Relaxed structures: CuInSSe

A uniaxial stress strained CuInSSe along [11-20]. Positive strain is tensile. Indices refer to the conventional cell of the ordered crystal (R3m). The atoms and the rest of the lattice relaxed, so that the only stress is the imposed one.

CuInSSe (R3m), -1% uniaxial strain along [11-20], relaxed in PBE (GPAW):
{"group": "Cm", "cell": {"a": 7.0, "b": 3.983, "c": 7.122, "beta": 109.45}, "sites": [["Cu", "2a", 0.4823, 0, 0.4507], ["In", "2a", 0.0143, 0, 0.0439], ["S", "2a", 0.1366, 0, 0.4063], ["Se", "2a", 0.1169, 0.5, 0.8491]]}

CuInSSe (R3m), -0.5% uniaxial strain along [11-20], relaxed in PBE (GPAW):
{"group": "Cm", "cell": {"a": 6.985, "b": 4.003, "c": 7.109, "beta": 109.28}, "sites": [["Cu", "2a", 0.4828, 0, 0.4507], ["In", "2a", 0.0144, 0, 0.0437], ["S", "2a", 0.1361, 0, 0.4064], ["Se", "2a", 0.1167, 0.5, 0.8492]]}

CuInSSe (R3m), +0.5% uniaxial strain along [11-20], relaxed in PBE (GPAW):
{"group": "Cm", "cell": {"a": 6.953, "b": 4.043, "c": 7.082, "beta": 108.94}, "sites": [["Cu", "2a", 0.4843, 0, 0.451], ["In", "2a", 0.0145, 0, 0.0432], ["S", "2a", 0.1349, 0, 0.4066], ["Se", "2a", 0.1162, 0.5, 0.8492]]}

CuInSSe (R3m), +1% uniaxial strain along [11-20], relaxed in PBE (GPAW) (doubtful):
{"group": "Cm", "cell": {"a": 6.936, "b": 4.063, "c": 7.072, "beta": 108.8}, "sites": [["Cu", "2a", 0.0149, 0.5, 0.5492], ["In", "2a", 0.4854, 0.5, 0.9569], ["S", "2a", 0.3655, 0.5, 0.5933], ["Se", "2a", 0.3842, 0, 0.1506]]}

CuInSSe (R3m), +1% uniaxial strain along [11-20], other dimensions held, relaxed in PBE (GPAW):
{"group": "Cm", "cell": {"a": 6.968, "b": 4.063, "c": 7.097, "beta": 109.1}, "sites": [["Cu", "2a", 0.0154, 0.5, 0.5493], ["In", "2a", 0.4851, 0.5, 0.957], ["S", "2a", 0.3654, 0.5, 0.5937], ["Se", "2a", 0.384, 0, 0.15]]}
